Ti3Fe3Sn2 (P-6m2)

This crystal was modelled from Cr3Fe3Sn2 (P-6m2; itself made from Mn3Sn by substitution) by replacing Cr by Ti.

VASP relaxed the cell in PBE, with PBE PAW potentials (Ti_sv, Fe, Sn_d), a 500 eV cutoff, Gaussian smearing of 0.1 eV. A copy was also relaxed with the machine-learned potential MACE-MPA-0 and PBEsol (our DFT code).

Computing times, on virtual CPUs of a shared Intel Xeon (Granite Rapids) server
Method | k-points | One run
PBE (VASP) | 8×8×9 | not given
PBEsol (our DFT code) | 8×8×9 | 2.4 min on 2 CPUs
MACE-MPA-0 | n/a | under 1 s on 1 CPU
One run is the wall time to compute the 8-atom cell from scratch, at fixed geometry with those k-points, plus any analysis of its bands, orbitals and charges, which differs between methods.

The density of states is a broadened average over interpolated bands, and can be 20% or more from the value at the Fermi level itself. Bulk Ti3Fe3Sn2 was computed with parallel spins. At its relaxed geometry under PBE, one antiparallel start ends about 40 meV per magnetic atom higher, and no other order was tried.

The crystal is hexagonal (P-6m2). Its primitive cell in extended XYZ format, in Å:
8
Lattice="5.7776 0 0 -2.8888 5.0036 0 0 0 4.4855" pbc="T T T"
Ti 2.889 3.415 2.243
Ti 1.376 0.794 2.243
Ti 4.402 0.794 2.243
Fe 0 1.426 0
Fe 1.654 4.291 0
Fe -1.654 4.291 0
Sn 2.889 1.668 0
Sn 0 3.336 2.243

Formation energy (eV/atom): MACE-MPA-0 gives −0.132, PBEsol gives −0.129
Spin moment per atom (μB): PBEsol gives 0.59
Volume per atom (Å³): MACE-MPA-0 gives 16.20, PBEsol gives 15.39
Bulk modulus (GPa): MACE-MPA-0 gives 91
Density of states at E_F (states/eV per atom): PBEsol gives 1.14

r2SCAN in our DFT code has no result, as it didn't converge within the allowed steps.

At 0 K, MACE-MPA-0 finds it unstable, with imaginary vibration in a supercell of 64 atoms (down to 25i cm⁻¹).